Relaxed structures: Cd5Hg2S6Se

In Cd5Hg2S6Se, every Cd atom was replaced by Mg, Mn, Zn or Pb. Each began in the structure of Cd5Hg2S6Se, and the atoms and the lattice relaxed within its symmetry.

Mg5Hg2S6Se (Imm2), relaxed in PBEsol:
{"group": "Imm2", "cell": {"a": 4.085, "b": 4.089, "c": 39.91}, "sites": [["Hg", "2a", 0, 0, 0.4335], ["Hg", "2a", 0, 0, 0.8581], ["Mg", "2a", 0, 0, 0.0049], ["Mg", "2a", 0, 0, 0.1416], ["Mg", "2a", 0, 0, 0.2786], ["Mg", "2a", 0, 0, 0.5732], ["Mg", "2a", 0, 0, 0.7099], ["S", "2b", 0, 0.5, 0.0391], ["S", "2b", 0, 0.5, 0.1758], ["S", "2b", 0, 0.5, 0.4712], ["S", "2b", 0, 0.5, 0.6074], ["S", "2b", 0, 0.5, 0.7442], ["S", "2b", 0, 0.5, 0.8958], ["Se", "2b", 0, 0.5, 0.3166]]}

Mg5Hg2S6Se (Imm2), relaxed in r2SCAN:
{"group": "Imm2", "cell": {"a": 4.091, "b": 4.097, "c": 40.231}, "sites": [["Hg", "2a", 0, 0, 0.4338], ["Hg", "2a", 0, 0, 0.8576], ["Mg", "2a", 0, 0, 0.0055], ["Mg", "2a", 0, 0, 0.1416], ["Mg", "2a", 0, 0, 0.278], ["Mg", "2a", 0, 0, 0.5736], ["Mg", "2a", 0, 0, 0.7096], ["S", "2b", 0, 0.5, 0.0396], ["S", "2b", 0, 0.5, 0.1757], ["S", "2b", 0, 0.5, 0.4721], ["S", "2b", 0, 0.5, 0.6076], ["S", "2b", 0, 0.5, 0.7438], ["S", "2b", 0, 0.5, 0.8957], ["Se", "2b", 0, 0.5, 0.3157]]}

Mn5Hg2S6Se (Imm2), spin-polarized, not the ground state, relaxed in PBEsol:
{"group": "Imm2", "cell": {"a": 4.014, "b": 4.014, "c": 39.25}, "sites": [["Hg", "2b", 0, 0.5, 0.1436], ["Hg", "2b", 0, 0.5, 0.5649], ["Mn", "2b", 0, 0.5, 0.2913], ["Mn", "2b", 0, 0.5, 0.4253], ["Mn", "2b", 0, 0.5, 0.7247], ["Mn", "2b", 0, 0.5, 0.8582], ["Mn", "2b", 0, 0.5, 0.9925], ["S", "2a", 0, 0, 0.0249], ["S", "2a", 0, 0, 0.3248], ["S", "2a", 0, 0, 0.4587], ["S", "2a", 0, 0, 0.6042], ["S", "2a", 0, 0, 0.7578], ["S", "2a", 0, 0, 0.8917], ["Se", "2a", 0, 0, 0.1875]]}

Mn5Hg2S6Se (Imm2), spin-polarized, not the ground state, relaxed in r2SCAN:
{"group": "Imm2", "cell": {"a": 4.079, "b": 4.08, "c": 40.118}, "sites": [["Hg", "2b", 0, 0.5, 0.4341], ["Hg", "2b", 0, 0.5, 0.8572], ["Mn", "2b", 0, 0.5, 0.0059], ["Mn", "2b", 0, 0.5, 0.1416], ["Mn", "2b", 0, 0.5, 0.2774], ["Mn", "2b", 0, 0.5, 0.5737], ["Mn", "2b", 0, 0.5, 0.7096], ["S", "2a", 0, 0, 0.0398], ["S", "2a", 0, 0, 0.1757], ["S", "2a", 0, 0, 0.473], ["S", "2a", 0, 0, 0.6077], ["S", "2a", 0, 0, 0.7437], ["S", "2a", 0, 0, 0.8957], ["Se", "2a", 0, 0, 0.3147]]}

Zn5Hg2S6Se (Imm2), relaxed in HSE06:
{"group": "Imm2", "cell": {"a": 3.937, "b": 3.949, "c": 39.602}, "sites": [["Hg", "2a", 0, 0, 0.436], ["Hg", "2a", 0, 0, 0.8551], ["S", "2b", 0, 0.5, 0.0424], ["S", "2b", 0, 0.5, 0.1748], ["S", "2b", 0, 0.5, 0.4765], ["S", "2b", 0, 0.5, 0.6086], ["S", "2b", 0, 0.5, 0.7411], ["S", "2b", 0, 0.5, 0.8955], ["Se", "2b", 0, 0.5, 0.3109], ["Zn", "2a", 0, 0, 0.0094], ["Zn", "2a", 0, 0, 0.1418], ["Zn", "2a", 0, 0, 0.2744], ["Zn", "2a", 0, 0, 0.5756], ["Zn", "2a", 0, 0, 0.708]]}

Zn5Hg2S6Se (Imm2), relaxed in PBEsol:
{"group": "Imm2", "cell": {"a": 3.885, "b": 3.899, "c": 39.289}, "sites": [["Hg", "2b", 0, 0.5, 0.4365], ["Hg", "2b", 0, 0.5, 0.8548], ["S", "2a", 0, 0, 0.0429], ["S", "2a", 0, 0, 0.1746], ["S", "2a", 0, 0, 0.4774], ["S", "2a", 0, 0, 0.6088], ["S", "2a", 0, 0, 0.7405], ["S", "2a", 0, 0, 0.8955], ["Se", "2a", 0, 0, 0.31], ["Zn", "2b", 0, 0.5, 0.01], ["Zn", "2b", 0, 0.5, 0.1417], ["Zn", "2b", 0, 0.5, 0.2736], ["Zn", "2b", 0, 0.5, 0.5759], ["Zn", "2b", 0, 0.5, 0.7076]]}

Zn5Hg2S6Se (Imm2), relaxed in r2SCAN:
{"group": "Imm2", "cell": {"a": 3.909, "b": 3.922, "c": 39.608}, "sites": [["Hg", "2b", 0, 0.5, 0.4366], ["Hg", "2b", 0, 0.5, 0.8545], ["S", "2a", 0, 0, 0.0431], ["S", "2a", 0, 0, 0.1746], ["S", "2a", 0, 0, 0.4777], ["S", "2a", 0, 0, 0.6089], ["S", "2a", 0, 0, 0.7404], ["S", "2a", 0, 0, 0.8955], ["Se", "2a", 0, 0, 0.3097], ["Zn", "2b", 0, 0.5, 0.0103], ["Zn", "2b", 0, 0.5, 0.1418], ["Zn", "2b", 0, 0.5, 0.2735], ["Zn", "2b", 0, 0.5, 0.576], ["Zn", "2b", 0, 0.5, 0.7075]]}

Pb5Hg2S6Se (Imm2), unstable to distortion according to a learned potential, relaxed in PBEsol:
{"group": "Imm2", "cell": {"a": 4.364, "b": 4.494, "c": 46.176}, "sites": [["Hg", "2b", 0, 0.5, 0.1334], ["Hg", "2b", 0, 0.5, 0.5764], ["Pb", "2b", 0, 0.5, 0.0104], ["Pb", "2b", 0, 0.5, 0.2825], ["Pb", "2b", 0, 0.5, 0.4344], ["Pb", "2b", 0, 0.5, 0.7065], ["Pb", "2b", 0, 0.5, 0.8585], ["S", "2a", 0, 0, 0.0474], ["S", "2a", 0, 0, 0.3199], ["S", "2a", 0, 0, 0.4717], ["S", "2a", 0, 0, 0.6043], ["S", "2a", 0, 0, 0.7441], ["S", "2a", 0, 0, 0.8958], ["Se", "2a", 0, 0, 0.1649]]}

Pb5Hg2S6Se (Imm2), unstable to distortion according to a learned potential, relaxed in r2SCAN:
{"group": "Imm2", "cell": {"a": 4.407, "b": 4.552, "c": 46.388}, "sites": [["Hg", "2b", 0, 0.5, 0.1332], ["Hg", "2b", 0, 0.5, 0.5765], ["Pb", "2b", 0, 0.5, 0.0106], ["Pb", "2b", 0, 0.5, 0.2824], ["Pb", "2b", 0, 0.5, 0.4345], ["Pb", "2b", 0, 0.5, 0.7064], ["Pb", "2b", 0, 0.5, 0.8585], ["S", "2a", 0, 0, 0.0475], ["S", "2a", 0, 0, 0.3199], ["S", "2a", 0, 0, 0.4718], ["S", "2a", 0, 0, 0.6042], ["S", "2a", 0, 0, 0.7439], ["S", "2a", 0, 0, 0.8959], ["Se", "2a", 0, 0, 0.1648]]}

Pb5Hg2S6Se (Imm2), held on the lattice of Cd5Hg2S6Se, relaxed in HSE06:
{"group": "Imm2", "cell": {"a": 4.196, "b": 4.196, "c": 41.503}, "sites": [["Hg", "2b", 0, 0.5, 0.4244], ["Hg", "2b", 0, 0.5, 0.8676], ["Pb", "2b", 0, 0.5, 0.1417], ["Pb", "2b", 0, 0.5, 0.2936], ["Pb", "2b", 0, 0.5, 0.5658], ["Pb", "2b", 0, 0.5, 0.7176], ["Pb", "2b", 0, 0.5, 0.9897], ["S", "2a", 0, 0, 0.0278], ["S", "2a", 0, 0, 0.1796], ["S", "2a", 0, 0, 0.452], ["S", "2a", 0, 0, 0.6038], ["S", "2a", 0, 0, 0.7555], ["S", "2a", 0, 0, 0.8958], ["Se", "2a", 0, 0, 0.3351]]}

Pb5Hg2S6Se (Imm2), held on the lattice of Cd5Hg2S6Se, relaxed in PBEsol:
{"group": "Imm2", "cell": {"a": 4.158, "b": 4.159, "c": 41.046}, "sites": [["Hg", "2a", 0, 0, 0.4246], ["Hg", "2a", 0, 0, 0.8678], ["Pb", "2a", 0, 0, 0.1417], ["Pb", "2a", 0, 0, 0.2933], ["Pb", "2a", 0, 0, 0.5659], ["Pb", "2a", 0, 0, 0.7175], ["Pb", "2a", 0, 0, 0.9898], ["S", "2b", 0, 0.5, 0.0279], ["S", "2b", 0, 0.5, 0.1795], ["S", "2b", 0, 0.5, 0.452], ["S", "2b", 0, 0.5, 0.6038], ["S", "2b", 0, 0.5, 0.7553], ["S", "2b", 0, 0.5, 0.8959], ["Se", "2b", 0, 0.5, 0.335]]}

Pb5Hg2S6Se (Imm2), held on the lattice of Cd5Hg2S6Se, relaxed in r2SCAN:
{"group": "Imm2", "cell": {"a": 4.195, "b": 4.197, "c": 41.417}, "sites": [["Hg", "2a", 0, 0, 0.4244], ["Hg", "2a", 0, 0, 0.8679], ["Pb", "2a", 0, 0, 0.1417], ["Pb", "2a", 0, 0, 0.2936], ["Pb", "2a", 0, 0, 0.5658], ["Pb", "2a", 0, 0, 0.7176], ["Pb", "2a", 0, 0, 0.9896], ["S", "2b", 0, 0.5, 0.0277], ["S", "2b", 0, 0.5, 0.1796], ["S", "2b", 0, 0.5, 0.4518], ["S", "2b", 0, 0.5, 0.6037], ["S", "2b", 0, 0.5, 0.7555], ["S", "2b", 0, 0.5, 0.8958], ["Se", "2b", 0, 0.5, 0.3352]]}
